Relaxed structures: ScZrRuIr

In ScZrRuIr, every Ir atom was replaced by Cu, Zn or Rh. Each began in the structure of ScZrRuIr, and the atoms and the lattice relaxed within its symmetry.

ScZrRuIr (F-43m), relaxed in AM05 (Quantum ESPRESSO):
{"group": "F-43m", "cell": {"a": 6.421}, "sites": [["Ir", "4d", 0.25, 0.25, 0.75], ["Ru", "4c", 0.25, 0.25, 0.25], ["Sc", "4a", 0, 0, 0], ["Zr", "4b", 0, 0, 0.5]]}

ScZrRuIr (F-43m), relaxed in revTPSS (VASP):
{"group": "F-43m", "cell": {"a": 6.446}, "sites": [["Ir", "4d", 0.25, 0.25, 0.75], ["Ru", "4c", 0.25, 0.25, 0.25], ["Sc", "4a", 0, 0, 0], ["Zr", "4b", 0, 0, 0.5]]}

ScZrRuIr (F-43m), relaxed in mBEEF (VASP):
{"group": "F-43m", "cell": {"a": 6.455}, "sites": [["Ir", "4d", 0.25, 0.25, 0.75], ["Ru", "4c", 0.25, 0.25, 0.25], ["Sc", "4a", 0, 0, 0], ["Zr", "4b", 0, 0, 0.5]]}

ScZrRuCu (F-43m), relaxed in PBEsol (our DFT code):
{"group": "F-43m", "cell": {"a": 6.423}, "sites": [["Cu", "4d", 0.25, 0.25, 0.75], ["Ru", "4c", 0.25, 0.25, 0.25], ["Sc", "4a", 0, 0, 0], ["Zr", "4b", 0, 0, 0.5]]}

ScZrRuCu (F-43m), relaxed in AM05 (Quantum ESPRESSO):
{"group": "F-43m", "cell": {"a": 6.419}, "sites": [["Cu", "4d", 0.25, 0.25, 0.75], ["Ru", "4c", 0.25, 0.25, 0.25], ["Sc", "4a", 0, 0, 0], ["Zr", "4b", 0, 0, 0.5]]}

ScZrRuCu (F-43m), relaxed in revTPSS (VASP):
{"group": "F-43m", "cell": {"a": 6.441}, "sites": [["Cu", "4d", 0.25, 0.25, 0.75], ["Ru", "4c", 0.25, 0.25, 0.25], ["Sc", "4a", 0, 0, 0], ["Zr", "4b", 0, 0, 0.5]]}

ScZrRuCu (F-43m), relaxed in mBEEF (VASP):
{"group": "F-43m", "cell": {"a": 6.474}, "sites": [["Cu", "4d", 0.25, 0.25, 0.75], ["Ru", "4c", 0.25, 0.25, 0.25], ["Sc", "4a", 0, 0, 0], ["Zr", "4b", 0, 0, 0.5]]}

ScZrRuZn (F-43m), relaxed in PBEsol (our DFT code):
{"group": "F-43m", "cell": {"a": 6.498}, "sites": [["Ru", "4c", 0.25, 0.25, 0.25], ["Sc", "4a", 0, 0, 0], ["Zn", "4d", 0.25, 0.25, 0.75], ["Zr", "4b", 0, 0, 0.5]]}

ScZrRuZn (F-43m), relaxed in AM05 (Quantum ESPRESSO):
{"group": "F-43m", "cell": {"a": 6.494}, "sites": [["Ru", "4c", 0.25, 0.25, 0.25], ["Sc", "4a", 0, 0, 0], ["Zn", "4d", 0.25, 0.25, 0.75], ["Zr", "4b", 0, 0, 0.5]]}

ScZrRuZn (F-43m), relaxed in revTPSS (VASP):
{"group": "F-43m", "cell": {"a": 6.507}, "sites": [["Ru", "4c", 0.25, 0.25, 0.25], ["Sc", "4a", 0, 0, 0], ["Zn", "4d", 0.25, 0.25, 0.75], ["Zr", "4b", 0, 0, 0.5]]}

ScZrRuZn (F-43m), relaxed in mBEEF (VASP):
{"group": "F-43m", "cell": {"a": 6.554}, "sites": [["Ru", "4c", 0.25, 0.25, 0.25], ["Sc", "4a", 0, 0, 0], ["Zn", "4d", 0.25, 0.25, 0.75], ["Zr", "4b", 0, 0, 0.5]]}

ScZrRuRh (F-43m), relaxed in PBEsol (our DFT code):
{"group": "F-43m", "cell": {"a": 6.419}, "sites": [["Rh", "4d", 0.25, 0.25, 0.75], ["Ru", "4c", 0.25, 0.25, 0.25], ["Sc", "4a", 0, 0, 0], ["Zr", "4b", 0, 0, 0.5]]}

ScZrRuRh (F-43m), relaxed in AM05 (Quantum ESPRESSO):
{"group": "F-43m", "cell": {"a": 6.416}, "sites": [["Rh", "4d", 0.25, 0.25, 0.75], ["Ru", "4c", 0.25, 0.25, 0.25], ["Sc", "4a", 0, 0, 0], ["Zr", "4b", 0, 0, 0.5]]}

ScZrRuRh (F-43m), relaxed in revTPSS (VASP):
{"group": "F-43m", "cell": {"a": 6.442}, "sites": [["Rh", "4d", 0.25, 0.25, 0.75], ["Ru", "4c", 0.25, 0.25, 0.25], ["Sc", "4a", 0, 0, 0], ["Zr", "4b", 0, 0, 0.5]]}

ScZrRuRh (F-43m), relaxed in mBEEF (VASP):
{"group": "F-43m", "cell": {"a": 6.465}, "sites": [["Rh", "4d", 0.25, 0.25, 0.75], ["Ru", "4c", 0.25, 0.25, 0.25], ["Sc", "4a", 0, 0, 0], ["Zr", "4b", 0, 0, 0.5]]}

ScZrRuCu (F-43m), held on the lattice of ScZrRuIr, relaxed in r2SCAN (our DFT code):
{"group": "F-43m", "cell": {"a": 6.476}, "sites": [["Cu", "4d", 0.25, 0.25, 0.75], ["Ru", "4c", 0.25, 0.25, 0.25], ["Sc", "4a", 0, 0, 0], ["Zr", "4b", 0, 0, 0.5]]}

ScZrRuCu (F-43m), held on the lattice of ScZrRuIr, relaxed in PBEsol (our DFT code):
{"group": "F-43m", "cell": {"a": 6.426}, "sites": [["Cu", "4d", 0.25, 0.25, 0.75], ["Ru", "4c", 0.25, 0.25, 0.25], ["Sc", "4a", 0, 0, 0], ["Zr", "4b", 0, 0, 0.5]]}

ScZrRuCu (F-43m), held on the lattice of ScZrRuIr, relaxed in AM05 (Quantum ESPRESSO):
{"group": "F-43m", "cell": {"a": 6.421}, "sites": [["Cu", "4d", 0.25, 0.25, 0.75], ["Ru", "4c", 0.25, 0.25, 0.25], ["Sc", "4a", 0, 0, 0], ["Zr", "4b", 0, 0, 0.5]]}

ScZrRuCu (F-43m), held on the lattice of ScZrRuIr, relaxed in revTPSS (VASP):
{"group": "F-43m", "cell": {"a": 6.446}, "sites": [["Cu", "4d", 0.25, 0.25, 0.75], ["Ru", "4c", 0.25, 0.25, 0.25], ["Sc", "4a", 0, 0, 0], ["Zr", "4b", 0, 0, 0.5]]}

ScZrRuCu (F-43m), held on the lattice of ScZrRuIr, relaxed in mBEEF (VASP):
{"group": "F-43m", "cell": {"a": 6.455}, "sites": [["Cu", "4d", 0.25, 0.25, 0.75], ["Ru", "4c", 0.25, 0.25, 0.25], ["Sc", "4a", 0, 0, 0], ["Zr", "4b", 0, 0, 0.5]]}
